Crystal record: ZrNi2Si5 (I4/mmm)

This crystal was modelled from ZrNi2Al5 (I4/mmm) by replacing Al by Si.

Method
VASP relaxed the cell in r2SCAN, with PBE PAW potentials (Si, Ni, Zr_sv), a 450 eV cutoff, Gaussian smearing of 0.1 eV. A copy was also relaxed with PBEsol (Quantum ESPRESSO).

Computing times, on virtual CPUs of a shared Intel Xeon server
Method | k-points | One run
r2SCAN (VASP) | 10×10×10 | not given
r2SCAN (GPAW) | 10×10×10 | 20 min on 8 CPUs
PBEsol (Quantum ESPRESSO) | 10×10×10 | not given
RPA@r2SCAN (VASP) | n/a | not given
PBEsol+DMFT (w2dynamics) | 10×10×10 | not given
One run is the wall time to compute the 8-atom cell from scratch, at fixed geometry with those k-points, plus any analysis of its bands, orbitals and charges, which differs between methods. The RPA's time for a cell covers about twenty starts of its program, on the primitive cell and several k-meshes, which count as one run. DMFT's k-points and times are for primitive cells, which can have fewer atoms, and one run covers its bands and all the iterations of its loop.

A machine-learned potential finds that this structure, once disturbed, distorts and gains at least 92 meV per atom. The properties listed below are for a state with no moment on Ni. The density of states is a broadened average over interpolated bands, and can be 20% or more from the value at the Fermi level itself.

Structure
The crystal is tetragonal (I4/mmm). Its primitive cell in JSON:
{"lattice_angstrom": [[0.0, -3.6698, 0.0], [-3.6698, 0.0, 0.0], [1.8349, -1.8349, -8.1271]], "species": ["Si", "Si", "Si", "Si", "Si", "Ni", "Ni", "Zr"], "fractional": [[0.5, 0.5, 0.0], [0.6448, 0.8552, 0.7105], [0.3552, 0.1448, 0.2895], [0.1448, 0.3552, 0.7105], [0.8552, 0.6448, 0.2895], [0.2671, 0.7329, 0.4658], [0.7329, 0.2671, 0.5342], [0.0, 0.0, 0.0]]}

Properties
Property | r2SCAN | PBEsol
Formation energy (eV/atom) | −0.160 | −0.325
Volume per atom (Å³) | 13.68 | 13.49
Density of states at E_F (states/eV per atom) | 0.56 | 0.61

It has no band gap in r2SCAN, and the states at the Fermi level are mainly Ni d and Si p. Dynamical mean-field theory (PBEsol+DMFT in w2dynamics; U = 8.5 eV and J = 0.93 eV on Ni d) describes the paramagnet at 600 K. Such results depend on U and J. The paramagnet is a Fermi liquid. It has a mass enhancement of 1.1 and no large unscreened d moment.

Stability
At 0 K, the machine-learned potential MACE-MPA-0 finds it unstable, with imaginary vibration at the zone centre (down to 36i cm⁻¹). The RPA's numerical error is about 5 meV per atom in a crystal with a clear gap and 15 in one without, or at times three times that, so it doesn't resolve smaller differences. Its formation energies count from magnetic elements whose own energies can be 0.1 to 0.2 eV per atom off. In RPA@r2SCAN (VASP), at the r2SCAN geometry, this crystal's formation energy from the elements is −0.117 eV/atom.